Relaxed structures: TiNb2

Superlattices of TiNb2 and HfNb2 were built with (001) interfaces. Each has n planes of Ti and then n of Hf, and n was varied. Indices refer to the conventional cell of the ordered crystal (Cmcm). On the cubic axes of the simpler crystal in which Ti and Nb aren't told apart, (001) is of the type {110}. Each stands free: its atoms and lattice relaxed, so the two kinds of layer share one in-plane lattice. The two pure crystals are given unstrained, in the same structure.

TiNb2 (Cmcm), relaxed in r2SCAN:
{"group": "Cmcm", "cell": {"a": 3.342, "b": 13.095, "c": 4.841}, "sites": [["Nb", "4c", 0, 0.2453, 0.25], ["Nb", "4c", 0, 0.4157, 0.75], ["Ti", "4c", 0, 0.083, 0.75]]}

TiNb2 (Cmcm), relaxed in PBEsol:
{"group": "Cmcm", "cell": {"a": 3.301, "b": 13.06, "c": 4.759}, "sites": [["Nb", "4c", 0, 0.2459, 0.25], ["Nb", "4c", 0, 0.4164, 0.75], ["Ti", "4c", 0, 0.0832, 0.75]]}

TiNb2 (Cmcm), relaxed in HSE06:
{"group": "Cmcm", "cell": {"a": 3.318, "b": 12.964, "c": 4.886}, "sites": [["Nb", "4c", 0, 0.2449, 0.25], ["Nb", "4c", 0, 0.4145, 0.75], ["Ti", "4c", 0, 0.0822, 0.75]]}

TiNb2 (Cmcm), relaxed in HISS:
{"group": "Cmcm", "cell": {"a": 3.343, "b": 12.917, "c": 4.882}, "sites": [["Nb", "4c", 0, 0.245, 0.25], ["Nb", "4c", 0, 0.4148, 0.75], ["Ti", "4c", 0, 0.0821, 0.75]]}

HfTiNb4 (Amm2), 1 + 1 superlattice, relaxed in PBEsol:
{"group": "Amm2", "cell": {"a": 4.829, "b": 3.339, "c": 13.355}, "sites": [["Hf", "2b", 0.5, 0, 0.9178], ["Nb", "2a", 0, 0, 0.4127], ["Nb", "2a", 0, 0, 0.753], ["Nb", "2b", 0.5, 0, 0.2421], ["Nb", "2b", 0.5, 0, 0.5914], ["Ti", "2a", 0, 0, 0.0831]]}

HfTiNb4 (Amm2), 1 + 1 superlattice, relaxed in HSE06:
{"group": "Amm2", "cell": {"a": 4.947, "b": 3.356, "c": 13.347}, "sites": [["Hf", "2a", 0, 0, 0.0817], ["Nb", "2a", 0, 0, 0.4055], ["Nb", "2a", 0, 0, 0.759], ["Nb", "2b", 0.5, 0, 0.2462], ["Nb", "2b", 0.5, 0, 0.5899], ["Ti", "2b", 0.5, 0, 0.9177]]}

HfTiNb4 (Amm2), 1 + 1 superlattice, relaxed in HISS:
{"group": "Amm2", "cell": {"a": 4.961, "b": 3.364, "c": 13.312}, "sites": [["Hf", "2a", 0, 0, 0.0821], ["Nb", "2a", 0, 0, 0.406], ["Nb", "2a", 0, 0, 0.7591], ["Nb", "2b", 0.5, 0, 0.2465], ["Nb", "2b", 0.5, 0, 0.5885], ["Ti", "2b", 0.5, 0, 0.9179]]}

HfTiNb4 (C2/m), 2 + 2 superlattice, relaxed in PBEsol:
{"group": "C2/m", "cell": {"a": 13.513, "b": 3.319, "c": 9.592, "beta": 90.14}, "sites": [["Hf", "4i", 0.0817, 0, 0.6283], ["Nb", "4i", 0.0834, 0.5, 0.8842], ["Nb", "4i", 0.0929, 0.5, 0.3669], ["Nb", "4i", 0.2439, 0, 0.3702], ["Nb", "4i", 0.2453, 0, 0.8797], ["Ti", "4i", 0.0855, 0, 0.1213]]}

HfTiNb4 (C2/m), 2 + 2 superlattice, relaxed in HSE06 (doubtful: this method may have relaxed the cell to another structure than the given one):
{"group": "C2/m", "cell": {"a": 13.808, "b": 3.393, "c": 9.509, "beta": 92.68}, "sites": [["Hf", "4i", 0.0739, 0, 0.3612], ["Nb", "4i", 0.0675, 0.5, 0.1001], ["Nb", "4i", 0.1029, 0.5, 0.6259], ["Nb", "4i", 0.2355, 0, 0.1145], ["Nb", "4i", 0.2493, 0.5, 0.3639], ["Ti", "4i", 0.0977, 0, 0.8645]]}

HfTiNb4 (C2/m), 2 + 2 superlattice, relaxed in HISS (doubtful: this method may have relaxed the cell to another structure than the given one):
{"group": "C2/m", "cell": {"a": 13.932, "b": 3.416, "c": 9.407, "beta": 90.74}, "sites": [["Hf", "4i", 0.0689, 0, 0.3598], ["Nb", "4i", 0.0647, 0.5, 0.0983], ["Nb", "4i", 0.1083, 0.5, 0.6168], ["Nb", "4i", 0.2327, 0, 0.1133], ["Nb", "4i", 0.2439, 0.5, 0.3624], ["Ti", "4i", 0.1015, 0, 0.8609]]}

HfNb2 (Cmcm), relaxed in r2SCAN:
{"group": "Cmcm", "cell": {"a": 3.397, "b": 13.746, "c": 4.974}, "sites": [["Hf", "4c", 0, 0.082, 0.75], ["Nb", "4c", 0, 0.2432, 0.25], ["Nb", "4c", 0, 0.4037, 0.75]]}

HfNb2 (Cmcm), relaxed in PBEsol:
{"group": "Cmcm", "cell": {"a": 3.362, "b": 13.645, "c": 4.904}, "sites": [["Hf", "4c", 0, 0.0821, 0.75], ["Nb", "4c", 0, 0.2436, 0.25], ["Nb", "4c", 0, 0.4047, 0.75]]}

HfNb2 (Cmcm), relaxed in HSE06:
{"group": "Cmcm", "cell": {"a": 3.382, "b": 13.763, "c": 5.003}, "sites": [["Hf", "4c", 0, 0.0813, 0.75], ["Nb", "4c", 0, 0.2432, 0.25], ["Nb", "4c", 0, 0.4008, 0.75]]}

HfNb2 (Cmcm), relaxed in HISS:
{"group": "Cmcm", "cell": {"a": 3.381, "b": 13.858, "c": 4.995}, "sites": [["Hf", "4c", 0, 0.0807, 0.75], ["Nb", "4c", 0, 0.2446, 0.25], ["Nb", "4c", 0, 0.3995, 0.75]]}
